Relaxed structures: CoNi2Si6

Films of CoNi2Si6 with (001) faces were cut to different thicknesses. Each has the bulk's composition, and bare surfaces. Indices refer to the conventional cell of the ordered crystal (Immm). On the cubic axes of the simpler crystal in which Co and Ni aren't told apart, (001) is of the type {110}. The in-plane lattice was held at the bulk's, and all atoms relaxed.

The (001) surface of CoNi2Si6 (Immm), 5.7 Å film, relaxed in PBE (Quantum ESPRESSO):
9
Lattice="5.3995 0 0 0 3.8155 0 0 0 16.8224" pbc="T T F"
Ni 0 0 6.52
Si 1.428 1.908 6.48
Si 3.972 1.908 6.48
Si 1.378 0 8.411
Si 4.022 0 8.411
Co 2.7 1.908 8.411
Ni 0 0 10.302
Si 1.428 1.908 10.342
Si 3.972 1.908 10.342

The (001) surface of CoNi2Si6 (Immm), 11.4 Å film, relaxed in PBE (Quantum ESPRESSO):
18
Lattice="5.3995 0 0 0 3.8155 0 0 0 22.5364" pbc="T T F"
Ni 0 0 6.474
Si 1.461 1.908 6.487
Si 3.938 1.908 6.487
Si 1.371 0 8.345
Si 4.028 0 8.345
Co 2.7 1.908 8.504
Ni 0 0 10.266
Si 1.349 1.908 10.329
Si 4.05 1.908 10.329
Si 1.351 0 12.207
Si 4.049 0 12.207
Ni 2.7 1.908 12.271
Co 0 0 14.032
Si 1.329 1.908 14.191
Si 4.071 1.908 14.191
Si 1.239 0 16.049
Si 4.161 0 16.049
Ni 2.7 1.908 16.063

The (001) surface of CoNi2Si6 (Immm), 17.1 Å film, relaxed in PBE (Quantum ESPRESSO):
27
Lattice="5.3995 0 0 0 3.8155 0 0 0 28.2504" pbc="T T F"
Ni 0 0 6.488
Si 1.462 1.908 6.489
Si 3.937 1.908 6.489
Si 1.368 0 8.359
Si 4.032 0 8.359
Co 2.7 1.908 8.504
Ni 0 0 10.312
Si 1.351 1.908 10.32
Si 4.049 1.908 10.32
Si 1.35 0 12.234
Si 4.049 0 12.234
Ni 2.7 1.908 12.247
Co 0 0 14.125
Si 1.317 1.908 14.125
Si 4.083 1.908 14.125
Si 1.35 0 16.017
Si 4.049 0 16.017
Ni 2.7 1.908 16.003
Ni 0 0 17.938
Si 1.351 1.908 17.931
Si 4.049 1.908 17.931
Co 2.7 1.908 19.746
Si 1.368 0 19.892
Si 4.032 0 19.892
Ni 0 0 21.762
Si 1.462 1.908 21.761
Si 3.937 1.908 21.761

The (001) surface of CoNi2Si6 (Immm), 22.9 Å film, relaxed in PBE (Quantum ESPRESSO):
36
Lattice="5.3995 0 0 0 3.8155 0 0 0 33.9645" pbc="T T F"
Ni 0 0 6.472
Si 1.463 1.908 6.476
Si 3.936 1.908 6.476
Si 1.366 0 8.345
Si 4.033 0 8.345
Co 2.7 1.908 8.494
Ni 0 0 10.294
Si 1.353 1.908 10.313
Si 4.046 1.908 10.313
Si 1.344 0 12.22
Si 4.055 0 12.22
Ni 2.7 1.908 12.249
Co 0 0 14.112
Si 1.328 1.908 14.131
Si 4.072 1.908 14.131
Si 1.344 0 16.001
Si 4.055 0 16.001
Ni 2.7 1.908 16.052
Ni 0 0 17.913
Si 1.355 1.908 17.964
Si 4.044 1.908 17.964
Si 1.372 0 19.834
Si 4.028 0 19.834
Co 2.7 1.908 19.852
Ni 0 0 21.715
Si 1.356 1.908 21.744
Si 4.044 1.908 21.744
Si 1.347 0 23.651
Si 4.053 0 23.651
Ni 2.7 1.908 23.67
Co 0 0 25.471
Si 1.334 1.908 25.619
Si 4.066 1.908 25.619
Si 1.237 0 27.488
Si 4.163 0 27.488
Ni 2.7 1.908 27.492
